Relaxed structures: SrPbCuO3

Hydrostatic pressure was applied to SrPbCuO3. The atoms and the lattice relaxed at each pressure.

SrPbCuO3 (Imm2), at 2.5 GPa, relaxed in PBEsol (VASP):
{"group": "Imm2", "cell": {"a": 3.473, "b": 3.91, "c": 12.571}, "sites": [["Cu", "2b", 0, 0.5, 0.0004], ["O", "2a", 0, 0, 0.9982], ["O", "2b", 0, 0.5, 0.1536], ["O", "2b", 0, 0.5, 0.848], ["Pb", "2b", 0, 0.5, 0.6484], ["Sr", "2b", 0, 0.5, 0.3513]]}

SrPbCuO3 (Imm2), at 5 GPa, relaxed in PBEsol (VASP):
{"group": "Imm2", "cell": {"a": 3.436, "b": 3.89, "c": 12.512}, "sites": [["Cu", "2b", 0, 0.5, 0.0003], ["O", "2a", 0, 0, 0.9981], ["O", "2b", 0, 0.5, 0.154], ["O", "2b", 0, 0.5, 0.8476], ["Pb", "2b", 0, 0.5, 0.6488], ["Sr", "2b", 0, 0.5, 0.3512]]}

SrPbCuO3 (Imm2), at 10 GPa, relaxed in PBEsol (VASP):
{"group": "Imm2", "cell": {"a": 3.37, "b": 3.857, "c": 12.41}, "sites": [["Cu", "2b", 0, 0.5, 0.0002], ["O", "2a", 0, 0, 0.998], ["O", "2b", 0, 0.5, 0.1545], ["O", "2b", 0, 0.5, 0.847], ["Pb", "2b", 0, 0.5, 0.6494], ["Sr", "2b", 0, 0.5, 0.3509]]}
